Tetragonal MgAu2Sn from first principles

This crystal was built from MgAg2Sn (P4/mmm) by replacing Ag by Au.

We optimised the atoms and lattice with plane-wave r2SCAN in our DFT code, keeping the symmetry. For comparison we relaxed it with PBEsol (our DFT code).

Computing times, on virtual CPUs of a shared Intel Xeon server
Method | k-points | One run
r2SCAN (our DFT code) | 9×9×9 | 57 s on 1 CPU
PBEsol (our DFT code) | 9×9×9 | 20 s on 1 CPU
rSCAN (VASP) | 9×9×9 | not given
HISS (our DFT code) | 7×7×7 | 90 s on 2 CPUs
HSE06 (our DFT code) | 7×7×7 | 84 s on 2 CPUs
One run is the wall time to compute the 4-atom cell from scratch, at fixed geometry with those k-points, plus any analysis of its bands, orbitals and charges, which differs between methods.

The plasma energy is the unscreened one, from the bands' slopes on the Fermi surface, which was sampled on a fine grid of its own, and not on the k-mesh. It is not the plasmon's energy, which is shifted by transitions between bands. Among metals that have been measured, Drude fits to optical data mostly come within 10% of such values for simple and noble metals. They are up to about 40% lower for transition metals and their compounds, and lower still for strongly correlated ones. The mean over directions is a root mean square. Spin-orbit coupling can matter with Au: in tests on metals with 5d elements, it lowered the plasma energy by 5% typically and 17% at most. The product ρλ of resistivity and mean free path follows from the Fermi surface alone, which was sampled on a fine grid of its own, and not on the k-mesh. It assumes one mean free path λ for all electrons, and gives neither ρ nor λ by itself. The smaller it is, the less resistivity a thin film's or wire's surfaces add. As a guide to real films it is rough: among metals that have been measured, fits to resistivity against thickness match it for some, and are larger for most, at times tenfold. The mean over directions is a harmonic one. Spin-orbit coupling can matter with Au: in tests on W and Pt, it raised ρλ by 10 to 25%.

The crystal is tetragonal (P4/mmm). Its primitive cell in POSCAR format:
MgAu2Sn
1.0
4.479 0 0
0 4.479 0
0 0 3.8495
Mg Au Sn
1 2 1
Direct
0 0 0
0 0.5 0.5
0.5 0 0.5
0.5 0.5 0

At 0 K, r2SCAN finds a vibration that is very soft or unstable, though BEEF-vdW in the program VASP finds no imaginary vibration at the zone centre.

Property | Method and value
Formation energy (eV/atom) | r2SCAN gives −0.259, PBEsol gives −0.319
Volume per atom (Å³) | r2SCAN gives 19.31, PBEsol gives 18.98
Drude plasma energy (mean over directions), in eV | r2SCAN gives 8.80, PBEsol gives 8.71
Resistivity times mean free path, ρλ (mean over directions), in 10⁻¹⁶ Ω m² | r2SCAN gives 9.01, PBEsol gives 8.66

It has no band gap in r2SCAN. It has none in HISS or HSE06 either. With a finer grid through the Fermi surface, r2SCAN gives a Drude plasma energy (mean over directions) of 8.98 eV. BEEF-vdW in the program VASP disagrees on the volume per atom, giving 20.70 Å³.